Ti3Pt3Ge2Si (Imm2)

The starting structure is that of TiPtGe (F-43m), with 1/3 of the Ge replaced by Si in one ordered arrangement.

r2SCAN: meta-GGA DFT (our DFT code), gave the structure
HSE06: hybrid DFT (our DFT code), at the r2SCAN geometry
PBEsol: plane-wave DFT (our DFT code), relaxed for itself
r2SCAN+SOC: meta-GGA DFT (our DFT code), at the r2SCAN geometry

Computing times, on virtual CPUs of a shared AMD EPYC server
Method | k-points | One run
r2SCAN (our DFT code) | 6×6×6 | 78 s on 1 CPU
r2SCAN (VASP) | 6×6×6 | not given
PBEsol (our DFT code) | 6×6×6 | 49 s on 1 CPU
r2SCAN+SOC (our DFT code) | 6×6×6 | 2 min on 2 CPUs
TM (VASP) | 6×6×6 | not given
HSE06 (our DFT code) | 4×4×4 | 1.7 min on 2 CPUs
One run is the wall time to compute the 9-atom cell from scratch, at fixed geometry with those k-points, plus any analysis of its bands, orbitals and charges, which differs between methods. Semilocal runs correct the energies, forces and stresses of HSE06 (our DFT code) for a coarse k-mesh, and a single run's time leaves them out.

The HSE06 k-mesh is coarse, which can put its gap about 0.1 eV off.

data_Ti3Pt3Ge2Si
_symmetry_space_group_name_H-M 'Imm2'
_symmetry_Int_Tables_number 44
_cell_length_a 4.184
_cell_length_b 12.561
_cell_length_c 5.922
_cell_angle_alpha 90
_cell_angle_beta 90
_cell_angle_gamma 90
loop_
_atom_site_label
_atom_site_fract_x
_atom_site_fract_y
_atom_site_fract_z
Si1 0.5 0 0
Ti1 0 0.1668 0.0011
Ti2 0.5 0 0.4978
Ge1 0 0.1664 0.4997
Pt1 0 0.3369 0.2548
Pt2 0 0 0.2408

Property | Method and value
Band gap (eV) | r2SCAN gives 1.10, HSE06 gives 1.67, PBEsol gives 0.90, r2SCAN+SOC gives 0.96
Formation energy (eV/atom) | r2SCAN gives −1.010, PBEsol gives −0.929
Volume per atom (Å³) | r2SCAN gives 17.29, PBEsol gives 17.05
Bulk modulus (GPa) | PBEsol gives 171
Harmonic-mean hole mass (m_e) | r2SCAN gives 0.64, HSE06 gives 0.61, PBEsol gives 0.68, r2SCAN+SOC gives 0.64
Shear modulus (GPa) | PBEsol gives 67
Debye temperature from elasticity (K) | PBEsol gives 341

In r2SCAN the gap is indirect; the valence edge is mainly Ti d; the conduction edge is mainly Ti d.

At 0 K, PBEsol finds no imaginary vibration at the zone centre.